Relaxed structures: GaN

In GaN, one Ga atom in 27 was replaced by Cr or Ir. All runs used one cell of 54 atoms, in which the atoms and the lattice relaxed.

Cr substituting for Ga in GaN (Fm-3m), 1 in 27, spin-polarized, relaxed in HSE06:
{"group": "Fm-3m", "cell": {"a": 12.623}, "sites": [["Cr", "4a", 0, 0, 0], ["Ga", "24e", 0, 0, 0.3333], ["Ga", "32f", 0.1667, 0.1667, 0.3333], ["Ga", "48h", 0, 0.1665, 0.1665], ["N", "4b", 0, 0, 0.5], ["N", "24e", 0, 0, 0.1664], ["N", "32f", "1/6", "1/6", "1/6"], ["N", "48i", 0, 0.1667, 0.3333]]}

Cr substituting for Ga in GaN (Fm-3m), 1 in 27, spin-polarized, relaxed in PBEsol:
{"group": "Fm-3m", "cell": {"a": 12.652}, "sites": [["Cr", "4a", 0, 0, 0], ["Ga", "24e", 0, 0, "1/3"], ["Ga", "32f", 0.1667, 0.1667, 0.3333], ["Ga", "48h", 0, 0.1664, 0.1664], ["N", "4b", 0, 0, 0.5], ["N", "24e", 0, 0, 0.1659], ["N", "32f", 0.1666, 0.1666, 0.1666], ["N", "48i", 0, 0.1667, 0.3333]]}

Cr substituting for Ga in GaN (Fm-3m), 1 in 27, spin-polarized, relaxed in r2SCAN:
{"group": "Fm-3m", "cell": {"a": 12.647}, "sites": [["Cr", "4a", 0, 0, 0], ["Ga", "24e", 0, 0, 0.3333], ["Ga", "32f", 0.1667, 0.1667, 0.3333], ["Ga", "48h", 0, 0.1665, 0.1665], ["N", "4b", 0, 0, 0.5], ["N", "24e", 0, 0, 0.1667], ["N", "32f", 0.1667, 0.1667, 0.1667], ["N", "48i", 0, 0.1667, 0.3333]]}

Cr substituting for Ga in GaN (Fm-3m), 1 in 27, spin-polarized, relaxed in r2SCAN+rVV10:
{"group": "Fm-3m", "cell": {"a": 12.621}, "sites": [["Cr", "4a", 0, 0, 0], ["Ga", "24e", 0, 0, 0.3333], ["Ga", "32f", 0.1667, 0.1667, 0.3333], ["Ga", "48h", 0, 0.1665, 0.1665], ["N", "4b", 0, 0, 0.5], ["N", "24e", 0, 0, 0.1667], ["N", "32f", 0.1667, 0.1667, 0.1667], ["N", "48i", 0, 0.1667, 0.3333]]}

Ir substituting for Ga in GaN (Fm-3m), 1 in 27, relaxed in HSE06:
{"group": "Fm-3m", "cell": {"a": 12.642}, "sites": [["Ga", "24e", 0, 0, 0.3339], ["Ga", "32f", 0.1667, 0.1667, 0.3333], ["Ga", "48h", 0, 0.1668, 0.1668], ["Ir", "4a", 0, 0, 0], ["N", "4b", 0, 0, 0.5], ["N", "24e", 0, 0, 0.168], ["N", "32f", 0.1667, 0.1667, 0.1667], ["N", "48i", 0, 0.1665, 0.3335]]}

Ir substituting for Ga in GaN (Fm-3m), 1 in 27, relaxed in PBEsol:
{"group": "Fm-3m", "cell": {"a": 12.675}, "sites": [["Ga", "24e", 0, 0, 0.334], ["Ga", "32f", 0.1668, 0.1668, 0.3332], ["Ga", "48h", 0, 0.1668, 0.1668], ["Ir", "4a", 0, 0, 0], ["N", "4b", 0, 0, 0.5], ["N", "24e", 0, 0, 0.1673], ["N", "32f", 0.1667, 0.1667, 0.1667], ["N", "48i", 0, 0.1664, 0.3336]]}

Ir substituting for Ga in GaN (Fm-3m), 1 in 27, relaxed in r2SCAN:
{"group": "Fm-3m", "cell": {"a": 12.67}, "sites": [["Ga", "24e", 0, 0, 0.334], ["Ga", "32f", 0.1667, 0.1667, 0.3333], ["Ga", "48h", 0, 0.1668, 0.1668], ["Ir", "4a", 0, 0, 0], ["N", "4b", 0, 0, 0.5], ["N", "24e", 0, 0, 0.1685], ["N", "32f", 0.1667, 0.1667, 0.1667], ["N", "48i", 0, 0.1664, 0.3336]]}

Ir substituting for Ga in GaN (Fm-3m), 1 in 27, relaxed in r2SCAN+rVV10:
{"group": "Fm-3m", "cell": {"a": 12.643}, "sites": [["Ga", "24e", 0, 0, 0.334], ["Ga", "32f", 0.1667, 0.1667, 0.3333], ["Ga", "48h", 0, 0.1668, 0.1668], ["Ir", "4a", 0, 0, 0], ["N", "4b", 0, 0, 0.5], ["N", "24e", 0, 0, 0.1685], ["N", "32f", 0.1667, 0.1667, 0.1667], ["N", "48i", 0, 0.1665, 0.3335]]}
